LiIrGe2O6 (R3)

This crystal was built from LiIrPb2O6 (R3) by replacing Pb by Ge.

Our DFT code relaxed the cell in r2SCAN, with our DFT code's soft PAW datasets, plane waves to 500 eV, Gaussian smearing of 0.1 eV. A copy was also relaxed with the hybrid HSE06 (our DFT code) and PBEsol (our DFT code).

Computing times, on virtual CPUs of a shared AMD EPYC server
Method | k-points | One run
r2SCAN (our DFT code) | 7×7×7 | 62 s on 1 CPU
PBEsol (our DFT code) | 7×7×7 | 33 s on 1 CPU
MS2 (VASP) | 7×7×7 | not given
HSE06 (our DFT code) | 7×7×7 | 66 s on 4 CPUs
HISS (our DFT code) | 7×7×7 | 64 s on 4 CPUs
One run is the wall time to compute the 10-atom cell from scratch, at fixed geometry with those k-points, plus any analysis of its bands, orbitals and charges, which differs between methods.

Spin-orbit coupling is left out of the properties listed below, though the crystal holds Ir.

The crystal is trigonal (R3). Its primitive cell in JSON:
{"lattice_angstrom": [[2.5111, 1.4498, 4.3987], [-2.5111, 1.4498, 4.3987], [0.0, -2.8996, 4.3987]], "species": ["Li", "O", "O", "O", "O", "O", "O", "Ir", "Ge", "Ge"], "fractional": [[0.994, 0.994, 0.994], [0.4136, 0.0596, 0.6653], [0.0596, 0.6653, 0.4136], [0.6653, 0.4136, 0.0596], [0.165, 0.5611, 0.9096], [0.5611, 0.9096, 0.165], [0.9096, 0.165, 0.5611], [0.4787, 0.4787, 0.4787], [0.7827, 0.7827, 0.7827], [0.274, 0.274, 0.274]]}

Property | r2SCAN | HSE06 | PBEsol
Band gap (eV) | 0.84 | 1.95 | 0.13
Formation energy (eV/atom) | −1.498 | −1.411 | −1.426
Volume per atom (Å³) | 9.61 | 9.53 | 9.70
Bulk modulus (GPa) | 184 | 194 | 162

In r2SCAN the gap is indirect; the valence edge is mainly Ir d and O p; the conduction edge is mainly Ge s, O p and O s. The hybrid HISS in our DFT code disagrees on the band gap, giving 3.16 eV.

At 0 K, PBEsol finds no imaginary vibration at the zone centre.